Computed properties of SrHfS3 (Amm2)

This crystal was built from PbZrS3 (Amm2; itself made from PbZrO3 by substitution) by replacing Pb by Sr, then replacing Zr by Hf.

Quantum ESPRESSO relaxed the cell in PBE, with PseudoDojo 0.4.1 norm-conserving PBE pseudopotentials, cutoffs of 80 Ry for the orbitals and 320 Ry for the density, and Gaussian smearing of 0.1 eV. That geometry also served for G0W0@PBE (ABINIT). A copy was also relaxed with the machine-learned potential PET-OMat-S.

Computing times, on virtual CPUs of a shared server
Method | k-points | One run
PBE (Quantum ESPRESSO) | 7×7×7 | 98 s on 4 CPUs
r2SCAN (VASP) | 7×7×7 | not given
HSE06@PBE (GPAW) | 4×4×4 | not given
G0W0@PBE (ABINIT) | 3×3×3 | not given
PET-OMat-S | n/a | under 1 s on 1 CPU
One run is the wall time to compute the 5-atom cell from scratch, at fixed geometry with those k-points, plus any analysis of its bands, orbitals and charges, which differs between methods.

A machine-learned potential finds that this structure, once disturbed, distorts and gains at least 78 meV per atom. The G0W0@PBE k-mesh misses a band edge, which was reached by a step of 0.38 eV along the PBE bands. The formation energy's elemental references include the S8 molecule.

data_SrHfS3
_symmetry_space_group_name_H-M 'Amm2'
_symmetry_Int_Tables_number 38
_cell_length_a 4.988
_cell_length_b 6.969
_cell_length_c 7.215
_cell_angle_alpha 90
_cell_angle_beta 90
_cell_angle_gamma 90
loop_
_atom_site_label
_atom_site_fract_x
_atom_site_fract_y
_atom_site_fract_z
S1 0.5 0.2629 0.2966
S2 0 0 0.5367
Hf1 0.5 0 0.5223
Sr1 0 0 0.9548

Property | Method and value
Band gap (eV) | PBE gives 0.77, G0W0@PBE gives 1.91
Formation energy (eV/atom) | PBE gives −1.706, PET-OMat-S gives −1.703
Volume per atom (Å³) | PBE gives 25.08, PET-OMat-S gives 25.05
Harmonic-mean electron mass (m_e) | PBE gives 0.484

In PBE the gap is indirect; the valence edge is mainly S p; the conduction edge is mainly Hf d.

A sample of this composition has been made, with a cell that fits Pnma (Reddy et al., 2026).

At 0 K, local-orbital PBE in the program CP2K finds it unstable, with imaginary vibration at the zone centre (down to 31i cm⁻¹).